In3PSb2 (Cmmm)

In3PSb2 was built from In3PSb2 (I4/mmm; itself made from InSb by substitution) by rearranging the P and Sb atoms into a pattern of space group Cmmm.

We optimised the atoms and lattice with plane-wave PBE in VASP, keeping the symmetry. For comparison we relaxed it with the machine-learned potential MACE-MPA-0.

Computing times, on virtual CPUs of a shared server
Method | k-points | One run
PBE (VASP) | 6×6×6 | 3.3 min on 4 CPUs
SCAN (VASP) | 6×6×6 | 12 min on 6 CPUs
MACE-MPA-0 | n/a | under 1 s on 1 CPU
One run is the wall time to compute the 12-atom cell from scratch, at fixed geometry with those k-points, plus any analysis of its bands, orbitals and charges, which differs between methods.

A machine-learned potential finds that this structure, once disturbed, distorts and gains at least 53 meV per atom. The density of states is a broadened average over interpolated bands, and can be 20% or more from the value at the Fermi level itself. The formation energy's elemental references include orthorhombic P. A review of the runs doubts the density of states, formation energy and volume per atom, as the cell's symmetry or starting geometry may have kept it from a lower structure.

The crystal is orthorhombic, Cmmm (No. 65), with a = 5.987 Å, b = 17.947 Å, c = 5.956 Å. Its sites are Sb 2b (0, 1/2, 0), 2d (0, 0, 1/2), 4i (0, 0.1672, 0); In 4j (0, 0.1814, 1/2), 4i (0, 0.3343, 0), 2a (0, 0, 0), 2c (0, 1/2, 1/2); P 4j (0, 0.3340, 1/2).

Formation energy (eV/atom): PBE gives 0.081, MACE-MPA-0 gives 0.059
Volume per atom (Å³): PBE gives 26.66, MACE-MPA-0 gives 26.27
Density of states within 0.4 eV of E_F (states/eV per atom): PBE gives 0.57

It has no band gap in PBE, and the states at the Fermi level are mainly Sb p and P p.

At 0 K, MACE-MPA-0 finds it unstable, with imaginary vibration at the zone centre (down to 71i cm⁻¹). In PBE another ordering, of space group Cmcm, lies 46 meV/atom lower.